Relaxed structures: BaSnPCl

In a sheet of BaSnPCl, a fraction x of the Sn atoms was replaced by Zr. Every composition used one cell of 16 atoms with 4 of these sites, and the atoms and the in-plane lattice relaxed.

A sheet of BaSnPCl, relaxed in PBEsol (GPAW):
16
Lattice="8.4366 0 0 -4.2183 7.3063 0 0 0 18.1108" pbc="T T F"
Cl 2.109 1.218 6.531
Cl 6.327 1.218 6.531
Cl 0 4.871 6.531
Cl 4.218 4.871 6.531
Ba 0 2.435 8.237
Ba 4.218 2.435 8.237
Ba -2.109 6.089 8.237
Ba 2.109 6.089 8.237
P 0 0 10.308
P 4.218 0 10.308
P -2.109 3.653 10.308
P 2.109 3.653 10.308
Sn 2.109 1.218 11.614
Sn 6.327 1.218 11.614
Sn 0 4.871 11.614
Sn 4.218 4.871 11.614

A sheet of Ba4ZrSn3P4Cl4, relaxed in PBEsol (GPAW):
16
Lattice="8.5882 0 0 -4.2941 7.4376 0 0 0 18.1956" pbc="T T F"
Cl 2.147 1.24 6.435
Cl 6.441 1.024 6.742
Cl 0.187 5.066 6.742
Cl 4.108 5.066 6.742
Ba 0.026 2.464 8.146
Ba 4.268 2.464 8.146
Ba -2.147 6.228 8.146
Ba 2.147 6.198 8.733
P -2.147 3.719 10.012
P 0.168 0.097 10.482
P 4.126 0.097 10.482
P 2.147 3.525 10.482
Zr 2.147 1.24 11.411
Sn 6.441 1.483 11.489
Sn -0.211 4.837 11.489
Sn 4.505 4.837 11.489

A sheet of Ba2ZrSnP2Cl2, relaxed in PBEsol (GPAW) (doubtful: the result may have an error that comes from the set-up or the analysis):
16
Lattice="9.2529 -0.7008 0 -5.2334 7.6629 0 0 0 18.2548" pbc="T T F"
Cl 1.748 1.312 6.792
Cl 3.757 4.793 6.792
Cl 6.971 0.617 7.098
Cl -0.272 4.799 7.098
Ba 4.437 2.08 7.8
Ba -2.807 6.262 7.8
Ba -0.164 2.415 8.973
Ba 1.846 5.896 8.973
P 4.471 -0.261 9.878
P 6.481 3.22 9.878
P 2.702 3.081 10.478
P -4.541 7.263 10.478
Zr 2.768 0.722 11.322
Zr 4.778 4.203 11.322
Sn 6.026 1.162 11.487
Sn -1.217 5.344 11.487

A sheet of Ba4Zr3SnP4Cl4, relaxed in PBEsol (GPAW):
16
Lattice="8.3394 0 0 -4.1697 7.2221 0 0 0 18.314" pbc="T T F"
Cl 1.959 1.131 6.56
Cl 6.381 1.131 6.56
Cl 4.17 4.96 6.56
Cl 0 4.815 6.827
Ba 4.17 2.407 8.024
Ba 0 2.347 8.46
Ba -2.137 6.049 8.46
Ba 2.137 6.049 8.46
P 4.17 0.072 10.411
P 2.147 3.575 10.411
P 6.192 3.575 10.411
P 0 0 11.061
Zr 2.298 1.327 11.476
Zr 6.041 1.327 11.476
Zr 4.17 4.569 11.476
Sn 0 4.815 11.517

A sheet of BaZrPCl, relaxed in PBEsol (GPAW):
16
Lattice="8.2135 0 0 -4.1068 7.1131 0 0 0 18.3732" pbc="T T F"
Cl 2.053 1.186 6.61
Cl 6.16 1.186 6.61
Cl 0 4.742 6.61
Cl 4.107 4.742 6.61
Ba 0 2.371 8.383
Ba 4.107 2.371 8.383
Ba -2.053 5.928 8.383
Ba 2.053 5.928 8.383
P 0 0 10.644
P 4.107 0 10.644
P -2.053 3.557 10.644
P 2.053 3.557 10.644
Zr 2.053 1.186 11.523
Zr 6.16 1.186 11.523
Zr 0 4.742 11.523
Zr 4.107 4.742 11.523
